Relaxed structures: MgZn3O4

In MgZn3O4, every Zn atom was replaced by Cd or Hg. Each began in the structure of MgZn3O4, and the atoms and the lattice relaxed within its symmetry.

MgZn3O4 (I4/mmm), relaxed in LDA (SIESTA):
{"group": "I4/mmm", "cell": {"a": 4.2, "c": 8.394}, "sites": [["Mg", "2b", 0, 0, 0.5], ["O", "4c", 0, 0.5, 0], ["O", "4e", 0, 0, 0.2518], ["Zn", "2a", 0, 0, 0], ["Zn", "4d", 0, 0.5, 0.25]]}

MgCd3O4 (I4/mmm), relaxed in LDA (SIESTA):
{"group": "I4/mmm", "cell": {"a": 4.551, "c": 9.173}, "sites": [["Cd", "2a", 0, 0, 0], ["Cd", "4d", 0, 0.5, 0.25], ["Mg", "2b", 0, 0, 0.5], ["O", "4c", 0, 0.5, 0], ["O", "4e", 0, 0, 0.2715]]}

MgHg3O4 (I4/mmm), unstable to distortion according to a learned potential, relaxed in LDA (SIESTA):
{"group": "I4/mmm", "cell": {"a": 4.569, "c": 9.734}, "sites": [["Hg", "2a", 0, 0, 0], ["Hg", "4d", 0, 0.5, 0.25], ["Mg", "2b", 0, 0, 0.5], ["O", "4c", 0, 0.5, 0], ["O", "4e", 0, 0, 0.2895]]}
